Computed properties of Ce2ZrS6 (P-3m1)

This crystal was modelled from Ce2ZrO6 (I4/mmm) by relaxing it anew from a structure of space group P-3m1, then replacing O by S.

Method
Our DFT code relaxed the cell in PBEsol, with our DFT code's soft PAW datasets, plane waves to 420 eV, Gaussian smearing of 0.02 eV. That geometry also served for the hybrid HSE06 (VASP). A copy was also relaxed with the machine-learned potential SevenNet-0.

Computing times, on virtual CPUs of a shared Intel Xeon (Granite Rapids) server
Method | k-points | One run
PBEsol (our DFT code) | 6×6×2 | 24 s on 1 CPU
HSE06 (VASP) | 4×4×1 | not given
SevenNet-0 | n/a | under 1 s on 1 CPU
One run is the wall time to compute the 9-atom cell from scratch, at fixed geometry with those k-points, plus any analysis of its bands, orbitals and charges, which differs between methods.

The HSE06 k-mesh misses a band edge, which was reached by a step of 0.43 eV along the PBEsol bands. The formation energy's elemental references include the S8 molecule.

Structure
The crystal is trigonal, P-3m1 (No. 164), with a = 4.591 Å, c = 10.593 Å. Its sites are S 2d (2/3, 1/3, 0.0572), 2c (0, 0, 0.2406), 2d (1/3, 2/3, 0.4116); Zr 1a (0, 0, 0); Ce 2d (2/3, 1/3, 0.3246). Ce has 8 S at 2.80 to 2.83 Å; Zr has 8 S at 2.55 to 2.72 Å.

Properties
Property | Method and value
Band gap (eV) | PBEsol gives 0.13, HSE06 gives 0.90
Formation energy (eV/atom) | PBEsol gives −1.678, SevenNet-0 gives −1.640
Volume per atom (Å³) | PBEsol gives 21.48, SevenNet-0 gives 22.64
Bulk modulus (GPa) | PBEsol gives 90, SevenNet-0 gives 80
Shear modulus (GPa) | PBEsol gives 25, SevenNet-0 gives 20
Debye temperature from elasticity (K) | PBEsol gives 273, SevenNet-0 gives 245
Highest TO phonon at Γ (cm⁻¹) | PBEsol gives 293, SevenNet-0 gives 263

The PBEsol gap is so narrow that the bands may be crossed or inverted. SCAN in the program GPAW has no result, as it didn't converge within the allowed steps.

Stability
At 0 K, PBEsol finds no imaginary vibration at the zone centre.